Orthorhombic ZrTi7C2N2 from first principles

This crystal was modelled from Hf4CN (Cmmm; itself made from Hf2N by substitution) by replacing Hf by Zr, then replacing 87.5% of the Zr by Ti in an ordered pattern.

How was it computed?
We optimised the atoms and lattice with plane-wave r2SCAN in our DFT code, keeping the symmetry. For comparison we relaxed it with PBEsol (our DFT code) and the machine-learned potential PET-MAD-S 1.6.

Computing times, on virtual CPUs of a shared AMD EPYC server
Method | k-points | One run
r2SCAN (our DFT code) | 6×6×6 | 1.7 min on 1 CPU
PBEsol (our DFT code) | 6×6×6 | 51 s on 1 CPU
LAK (VASP) | 6×6×6 | not given
OFR2 (VASP) | 6×6×6 | not given
PET-MAD-S 1.6 | n/a | under 1 s on 1 CPU
One run is the wall time to compute the 12-atom cell from scratch, at fixed geometry with those k-points, plus any analysis of its bands, orbitals and charges, which differs between methods.

The formation energy's elemental references include diamond-cubic C. The density of states is a broadened average over interpolated bands, and can be 20% or more from the value at the Fermi level itself.

What does the calculation predict?
Property | r2SCAN | PBEsol | PET-MAD-S 1.6
Formation energy (eV/atom) | −1.101 | −1.064 | −1.113
Volume per atom (Å³) | 13.18 | 12.90 | 13.16
Bulk modulus (GPa) | n/a | 202 | 188
Density of states within 0.4 eV of E_F (states/eV per atom) | 0.55 | 0.60 | n/a

It has no band gap in r2SCAN, and the states at the Fermi level are mainly Ti d.

What is known of its stability?
At 0 K, r2SCAN finds no imaginary vibration at the zone centre. Its r2SCAN energy of mixing from Zr4CN and Ti4CN in the Cmmm structure is +24 meV/atom.

Where are the atoms?
The crystal is orthorhombic (Imm2). Its primitive cell in POSCAR format:
ZrTi7C2N2
1.0
-3.1181 -3.6085 3.5147
-3.1181 3.6085 3.5147
-3.1181 -3.6085 -3.5147
C N Ti Zr
2 2 7 1
Direct
0.9864 0.0136 0
0.0014 0.4986 0.5
0.5086 0.2335 0.7421
0.5086 0.7494 0.2579
0.7032 0.7968 0.5
0.6994 0.3006 0
0.2989 0.2011 0.5
0.7968 0.2508 0.4533
0.7968 0.7499 0.9524
0.2025 0.2508 0.0476
0.2025 0.7499 0.5467
0.295 0.705 0